Relaxed structures: KMgBi

The outermost plane of K on both faces of a (100) film of KMgBi was replaced by In, Hg or Tl. The film has 9 atoms in its cell. They relaxed, at the in-plane lattice that an earlier step gave it.

A (100) film of KMgBi, about 7 Å thick (on the ordered crystal's own axes), relaxed in PBEsol (GPAW):
9
Lattice="4.8701 0 0 0 8.3491 0 0 0 17.8705" pbc="T T F"
Bi 0 6.783 6.339
K 0 2.978 6.471
Mg 2.435 8.129 6.764
Bi 2.435 1.829 8.935
K 2.435 5.394 8.935
Mg 0 8.268 8.935
Mg 2.435 8.129 11.106
K 0 2.978 11.4
Bi 0 6.783 11.532

A (100) film of KMgBi, about 7 Å thick (on the ordered crystal's own axes), with In for the outermost K, relaxed in PBEsol (GPAW):
9
Lattice="4.8701 0 0 0 8.3491 0 0 0 18.2018" pbc="T T F"
Bi 0 7.085 6.43
Mg 2.435 0.062 6.83
In 0 2.34 6.892
Bi 2.435 1.999 9.101
K 2.435 5.412 9.101
Mg 0 8.188 9.101
In 0 2.34 11.31
Mg 2.435 0.062 11.372
Bi 0 7.085 11.771

A (100) film of KMgBi, about 7 Å thick (on the ordered crystal's own axes), with Hg for the outermost K, relaxed in PBEsol (GPAW):
9
Lattice="4.8701 0 0 0 8.3491 0 0 0 18.2018" pbc="T T F"
Bi 0 6.572 6.599
Mg 2.435 8.051 6.902
Hg 0 3.405 7.451
Bi 2.435 1.778 9.101
K 2.435 5.262 9.101
Mg 0 8.175 9.101
Hg 0 3.405 10.751
Mg 2.435 8.051 11.3
Bi 0 6.572 11.603

A (100) film of KMgBi, about 7 Å thick (on the ordered crystal's own axes), with Tl for the outermost K, relaxed in PBEsol (GPAW):
9
Lattice="4.8701 0 0 0 8.3491 0 0 0 18.2018" pbc="T T F"
Bi 0 7.07 6.432
Tl 0 2.4 6.844
Mg 2.435 0.025 6.859
Bi 2.435 1.972 9.101
K 2.435 5.408 9.101
Mg 0 8.203 9.101
Mg 2.435 0.025 11.342
Tl 0 2.4 11.358
Bi 0 7.07 11.77
